Relaxed structures: Ga4Te3S

In Ga4Te3S, one S atom in 4 was replaced by P or Bi. All runs used one cell of 32 atoms, in which the atoms and the lattice relaxed.

Ga4Te3S (P3m1), relaxed in PBE+D3(BJ) (VASP):
{"group": "P3m1", "cell": {"a": 3.976, "c": 16.359}, "sites": [["Ga", "1a", 0, 0, 0.171], ["Ga", "1a", 0, 0, 0.3197], ["Ga", "1b", "1/3", "2/3", 0.6861], ["Ga", "1b", "1/3", "2/3", 0.836], ["S", "1a", 0, 0, 0.8902], ["Te", "1a", 0, 0, 0.6055], ["Te", "1b", "1/3", "2/3", 0.0904], ["Te", "1b", "1/3", "2/3", 0.4011]]}

P substituting for S in Ga4Te3S (P3m1), 1 in 4, spin-polarized, relaxed in PBE+D3(BJ) (VASP):
{"group": "P3m1", "cell": {"a": 7.946, "c": 16.15}, "sites": [["Ga", "1a", 0, 0, 0.6811], ["Ga", "1a", 0, 0, 0.8318], ["Ga", "1b", "1/3", "2/3", 0.1628], ["Ga", "1b", "1/3", "2/3", 0.315], ["Ga", "3d", 0.3191, 0.1595, 0.1592], ["Ga", "3d", 0.3339, 0.1669, 0.312], ["Ga", "3d", 0.5002, 0.0004, 0.8321], ["Ga", "3d", 0.5003, 0.0006, 0.6811], ["P", "1a", 0, 0, 0.097], ["S", "3d", 0.5001, 0.0002, 0.1099], ["Te", "1a", 0, 0, 0.3945], ["Te", "1b", "1/3", "2/3", 0.5994], ["Te", "1b", "1/3", "2/3", 0.9133], ["Te", "3d", 0.3327, 0.1664, 0.9135], ["Te", "3d", 0.3333, 0.1666, 0.5988], ["Te", "3d", 0.5007, 0.0014, 0.3952]]}

Bi substituting for S in Ga4Te3S (P3m1), 1 in 4, spin-polarized, relaxed in PBE+D3(BJ) (VASP):
{"group": "P3m1", "cell": {"a": 8.025, "c": 16.395}, "sites": [["Bi", "1a", 0, 0, 0.0829], ["Ga", "1a", 0, 0, 0.678], ["Ga", "1a", 0, 0, 0.8263], ["Ga", "1b", "1/3", "2/3", 0.1704], ["Ga", "1b", "1/3", "2/3", 0.3206], ["Ga", "3d", 0.0005, 0.5002, 0.6783], ["Ga", "3d", 0.0027, 0.5014, 0.8273], ["Ga", "3d", 0.3364, 0.1682, 0.3161], ["Ga", "3d", 0.3384, 0.1692, 0.1655], ["S", "3d", 0.5009, 0.0017, 0.1167], ["Te", "1a", 0, 0, 0.3942], ["Te", "1b", "1/3", "2/3", 0.5983], ["Te", "1b", "1/3", "2/3", 0.9091], ["Te", "3d", 0.3338, 0.1669, 0.5986], ["Te", "3d", 0.3338, 0.1669, 0.9059], ["Te", "3d", 0.5006, 0.0012, 0.3983]]}
